Relaxed structures: Rh2Zn4GeSi

Films of Rh2Zn4GeSi with (11-20) faces were cut to different thicknesses. Each has the bulk's composition, and bare surfaces. The in-plane lattice was held at the bulk's, and all atoms relaxed.

The (11-20) surface of Rh2Zn4GeSi (P-6m2), 4.1 Å film, relaxed in r2SCAN:
16
Lattice="8.2024 0 0 0 7.0702 0 0 0 15.0356" pbc="T T F"
Ge 0 5.781 6.188
Si 4.101 5.981 6.472
Zn 1.47 1.277 6.578
Zn 6.732 1.277 6.578
Zn 2.619 3.467 6.567
Zn 5.584 3.467 6.567
Rh 4.101 1.215 6.669
Rh 0 3.459 6.777
Rh 0 6.994 8.259
Rh 4.101 4.75 8.366
Zn 1.47 4.812 8.458
Zn 6.732 4.812 8.458
Zn 2.619 7.002 8.468
Zn 5.584 7.002 8.468
Si 4.101 2.446 8.564
Ge 0 2.246 8.847

The (11-20) surface of Rh2Zn4GeSi (P-6m2), 4.1 Å film, relaxed in PBEsol:
16
Lattice="8.1389 0 0 0 7.0511 0 0 0 15.0356" pbc="T T F"
Ge 0 5.792 6.19
Si 4.069 5.94 6.472
Rh 4.069 1.202 6.649
Zn 1.456 1.265 6.575
Zn 6.683 1.265 6.575
Zn 2.608 3.467 6.553
Zn 5.531 3.467 6.553
Rh 0 3.457 6.754
Rh 0 6.983 8.281
Rh 4.069 4.727 8.386
Zn 1.456 4.79 8.46
Zn 6.683 4.79 8.46
Zn 2.608 6.993 8.483
Zn 5.531 6.993 8.483
Si 4.069 2.414 8.564
Ge 0 2.266 8.846

The (11-20) surface of Rh2Zn4GeSi (P-6m2), 6.1 Å film, relaxed in r2SCAN:
24
Lattice="8.2024 0 0 0 7.0702 0 0 0 17.0712" pbc="T T F"
Ge 0 5.866 6.39
Zn 1.498 1.204 6.513
Zn 6.705 1.204 6.513
Rh 0 3.484 6.52
Rh 4.101 1.207 6.589
Zn 2.597 3.496 6.575
Zn 5.605 3.496 6.575
Si 4.101 5.965 6.596
Rh 0 0.024 8.536
Si 4.101 2.28 8.536
Ge 0 2.404 8.536
Rh 4.101 4.639 8.536
Zn 1.405 4.8 8.536
Zn 6.798 4.8 8.536
Zn 2.656 7.026 8.536
Zn 5.547 7.026 8.536
Rh 4.101 1.207 10.483
Zn 2.597 3.496 10.496
Zn 5.605 3.496 10.496
Si 4.101 5.965 10.475
Zn 1.498 1.204 10.558
Zn 6.705 1.204 10.558
Rh 0 3.484 10.551
Ge 0 5.866 10.681

The (11-20) surface of Rh2Zn4GeSi (P-6m2), 6.1 Å film, relaxed in PBEsol:
24
Lattice="8.1389 0 0 0 7.0511 0 0 0 17.0712" pbc="T T F"
Ge 0 5.857 6.376
Zn 1.475 1.198 6.515
Zn 6.664 1.198 6.515
Rh 0 3.474 6.518
Rh 4.069 1.206 6.586
Zn 2.584 3.49 6.58
Zn 5.555 3.49 6.58
Si 4.069 5.944 6.587
Rh 0 0.007 8.536
Si 4.069 2.282 8.536
Ge 0 2.387 8.536
Rh 4.069 4.635 8.536
Zn 1.393 4.781 8.536
Zn 6.746 4.781 8.536
Zn 2.636 7.011 8.536
Zn 5.503 7.011 8.536
Rh 4.069 1.206 10.485
Zn 2.584 3.49 10.492
Zn 5.555 3.49 10.492
Si 4.069 5.944 10.484
Zn 1.475 1.198 10.556
Zn 6.664 1.198 10.556
Rh 0 3.474 10.553
Ge 0 5.857 10.695

The (11-20) surface of Rh2Zn4GeSi (P-6m2), 8.1 Å film, relaxed in r2SCAN:
32
Lattice="8.2024 0 0 0 7.0702 0 0 0 19.1068" pbc="T T F"
Ge 0 5.61 6.219
Zn 1.553 1.155 6.467
Zn 6.649 1.155 6.467
Zn 2.584 3.476 6.483
Zn 5.618 3.476 6.483
Si 4.101 6.186 6.558
Rh 4.101 1.378 6.741
Rh 0 3.284 6.664
Rh 0 0.095 8.205
Rh 4.101 4.585 8.334
Zn 1.445 4.799 8.384
Zn 6.758 4.799 8.384
Zn 2.63 0.038 8.608
Zn 5.572 0.038 8.608
Si 4.101 2.248 8.802
Ge 0 2.457 8.833
Si 4.101 5.784 10.305
Ge 0 5.992 10.274
Zn 2.63 3.573 10.499
Zn 5.572 3.573 10.499
Zn 1.445 1.264 10.723
Zn 6.758 1.264 10.723
Rh 4.101 1.05 10.773
Rh 0 3.63 10.901
Rh 4.101 4.913 12.365
Rh 0 6.819 12.442
Si 4.101 2.651 12.548
Zn 1.553 4.691 12.64
Zn 6.649 4.691 12.64
Zn 2.584 7.011 12.623
Zn 5.618 7.011 12.623
Ge 0 2.075 12.888

The (11-20) surface of Rh2Zn4GeSi (P-6m2), 8.1 Å film, relaxed in PBEsol:
32
Lattice="8.1389 0 0 0 7.0511 0 0 0 19.1068" pbc="T T F"
Ge 0 5.614 6.219
Zn 1.536 1.153 6.473
Zn 6.603 1.153 6.473
Zn 2.57 3.471 6.492
Zn 5.569 3.471 6.492
Si 4.069 6.15 6.563
Rh 4.069 1.364 6.736
Rh 0 3.286 6.66
Rh 0 0.083 8.214
Rh 4.069 4.577 8.349
Zn 1.432 4.782 8.39
Zn 6.707 4.782 8.39
Zn 2.607 0.04 8.612
Zn 5.532 0.04 8.612
Si 4.069 2.249 8.791
Ge 0 2.441 8.822
Si 4.069 5.775 10.316
Ge 0 5.967 10.285
Zn 2.607 3.565 10.495
Zn 5.532 3.565 10.495
Zn 1.432 1.257 10.717
Zn 6.707 1.257 10.717
Rh 4.069 1.051 10.758
Rh 0 3.609 10.893
Rh 4.069 4.889 12.371
Rh 0 6.812 12.447
Si 4.069 2.625 12.544
Zn 1.536 4.679 12.634
Zn 6.603 4.679 12.634
Zn 2.57 6.997 12.615
Zn 5.569 6.997 12.615
Ge 0 2.088 12.888

The (11-20) surface of Rh2Zn4GeSi (P-6m2), 10.2 Å film, relaxed in r2SCAN:
40
Lattice="8.2024 0 0 0 7.0702 0 0 0 21.1423" pbc="T T F"
Ge 0 5.779 6.306
Zn 1.523 1.184 6.528
Zn 6.679 1.184 6.528
Zn 2.611 3.498 6.55
Zn 5.592 3.498 6.55
Rh 0 3.417 6.554
Si 4.101 6.031 6.572
Rh 4.101 1.266 6.66
Rh 0 0.01 8.436
Rh 4.101 4.674 8.536
Zn 1.431 4.769 8.48
Zn 6.771 4.769 8.48
Si 4.101 2.336 8.626
Ge 0 2.373 8.6
Zn 2.657 7.033 8.553
Zn 5.546 7.033 8.553
Rh 4.101 1.1 10.571
Zn 1.495 1.181 10.571
Zn 6.708 1.181 10.571
Rh 0 3.629 10.571
Zn 2.625 3.572 10.571
Zn 5.577 3.572 10.571
Si 4.101 5.821 10.571
Ge 0 6.002 10.571
Si 4.101 2.336 12.516
Ge 0 2.373 12.543
Rh 4.101 4.674 12.606
Zn 2.657 7.033 12.589
Zn 5.546 7.033 12.589
Rh 0 0.01 12.706
Zn 1.431 4.769 12.663
Zn 6.771 4.769 12.663
Rh 4.101 1.266 14.482
Zn 1.523 1.184 14.614
Zn 6.679 1.184 14.614
Rh 0 3.417 14.588
Zn 2.611 3.498 14.593
Zn 5.592 3.498 14.593
Si 4.101 6.031 14.57
Ge 0 5.779 14.836

The (11-20) surface of Rh2Zn4GeSi (P-6m2), 10.2 Å film, relaxed in PBEsol:
40
Lattice="8.1389 0 0 0 7.0511 0 0 0 21.1423" pbc="T T F"
Ge 0 5.792 6.306
Zn 1.5 1.184 6.536
Zn 6.639 1.184 6.536
Rh 0 3.429 6.551
Zn 2.602 3.496 6.558
Zn 5.536 3.496 6.558
Si 4.069 5.993 6.573
Rh 4.069 1.251 6.657
Rh 0 0 8.455
Zn 1.421 4.75 8.486
Zn 6.718 4.75 8.486
Si 4.069 2.33 8.622
Ge 0 2.361 8.588
Rh 4.069 4.664 8.551
Zn 2.635 7.016 8.557
Zn 5.504 7.016 8.557
Rh 4.069 1.104 10.571
Zn 1.476 1.177 10.571
Zn 6.663 1.177 10.571
Rh 0 3.598 10.571
Zn 2.606 3.555 10.571
Zn 5.533 3.555 10.571
Si 4.069 5.817 10.571
Ge 0 5.963 10.571
Si 4.069 2.33 12.52
Ge 0 2.361 12.554
Rh 4.069 4.664 12.591
Zn 2.635 7.016 12.585
Zn 5.504 7.016 12.585
Rh 0 0 12.688
Zn 1.421 4.75 12.656
Zn 6.718 4.75 12.656
Rh 4.069 1.251 14.486
Zn 1.5 1.184 14.607
Zn 6.639 1.184 14.607
Rh 0 3.429 14.591
Zn 2.602 3.496 14.585
Zn 5.536 3.496 14.585
Si 4.069 5.993 14.569
Ge 0 5.792 14.836
